Relaxed structures: Cd4SSeTe2

One point defect at a time was put into Cd4SSeTe2: Te-on-S antisite; Cd vacancy (next to 1 S and 3 Se); Cd interstitial. The perfect cell has 32 atoms. Its lattice was held, and the atoms relaxed.

Cd4SSeTe2 (R3m), relaxed in PBEsol (Quantum ESPRESSO):
{"group": "R3m", "cell": {"a": 4.407, "c": 43.238}, "sites": [["Cd", "3a", 0, 0, 0.0061], ["Cd", "3a", 0, 0, 0.2496], ["Cd", "3a", 0, 0, 0.4926], ["Cd", "3a", 0, 0, 0.7522], ["S", "3a", 0, 0, 0.8108], ["Se", "3a", 0, 0, 0.0668], ["Te", "3a", 0, 0, 0.3142], ["Te", "3a", 0, 0, 0.5577]]}

A neutral Te-on-S antisite in Cd4SSeTe2 (R3m), 32-atom cell, relaxed in PBEsol (Quantum ESPRESSO):
{"group": "R3m", "cell": {"a": 8.813, "c": 43.238}, "sites": [["Cd", "3a", 0, 0, 0.2521], ["Cd", "3a", 0, 0, 0.5068], ["Cd", "3a", 0, 0, 0.7477], ["Cd", "3a", 0, 0, 0.9941], ["Cd", "9b", 0.0007, 0.5004, 0.7508], ["Cd", "9b", 0.0021, 0.5011, 0.9945], ["Cd", "9b", 0.0238, 0.5119, 0.5058], ["Cd", "9b", 0.1669, 0.3339, 0.5817], ["S", "9b", 0.0014, 0.5007, 0.1897], ["Se", "3a", 0, 0, 0.9334], ["Se", "9b", 0.1683, 0.3366, 0.2674], ["Te", "3a", 0, 0, 0.1882], ["Te", "3a", 0, 0, 0.4422], ["Te", "3a", 0, 0, 0.6843], ["Te", "9b", 0.0007, 0.5004, 0.6862], ["Te", "9b", 0.0054, 0.5027, 0.4411]]}

A neutral Cd vacancy (next to 1 S and 3 Se) in Cd4SSeTe2 (R3m), 32-atom cell, relaxed in PBEsol (Quantum ESPRESSO):
{"group": "R3m", "cell": {"a": 8.813, "c": 43.238}, "sites": [["Cd", "3a", 0, 0, 0.5097], ["Cd", "3a", 0, 0, 0.75], ["Cd", "3a", 0, 0, 0.9915], ["Cd", "9b", 0.0016, 0.5008, 0.75], ["Cd", "9b", 0.0135, 0.5068, 0.2493], ["Cd", "9b", 0.1674, 0.3348, 0.3233], ["Cd", "9b", 0.1728, 0.3456, 0.8442], ["S", "3a", 0, 0, 0.1925], ["S", "9b", 0.167, 0.3339, 0.523], ["Se", "3a", 0, 0, 0.9317], ["Se", "9b", 0.015, 0.5075, 0.9311], ["Te", "3a", 0, 0, 0.4427], ["Te", "3a", 0, 0, 0.6853], ["Te", "9b", 0.0005, 0.5002, 0.4432], ["Te", "9b", 0.1675, 0.3349, 0.0187]]}

A neutral Cd interstitial in Cd4SSeTe2 (R3m), 32-atom cell, spin-polarized, relaxed in PBEsol (Quantum ESPRESSO):
{"group": "R3m", "cell": {"a": 8.813, "c": 43.238}, "sites": [["Cd", "3a", 0, 0, 0.2488], ["Cd", "3a", 0, 0, 0.5123], ["Cd", "3a", 0, 0, 0.7462], ["Cd", "3a", 0, 0, 0.8151], ["Cd", "3a", 0, 0, 0.9942], ["Cd", "9b", 0.0048, 0.5024, 0.9931], ["Cd", "9b", 0.167, 0.334, 0.582], ["Cd", "9b", 0.1704, 0.3409, 0.842], ["Cd", "9b", 0.1727, 0.3454, 0.0828], ["S", "3a", 0, 0, 0.1896], ["S", "9b", 0.0072, 0.5036, 0.1905], ["Se", "3a", 0, 0, 0.9337], ["Se", "9b", 0.0008, 0.5004, 0.9328], ["Te", "3a", 0, 0, 0.4451], ["Te", "3a", 0, 0, 0.6829], ["Te", "9b", 0.1671, 0.3342, 0.0187], ["Te", "9b", 0.1695, 0.3389, 0.7738]]}
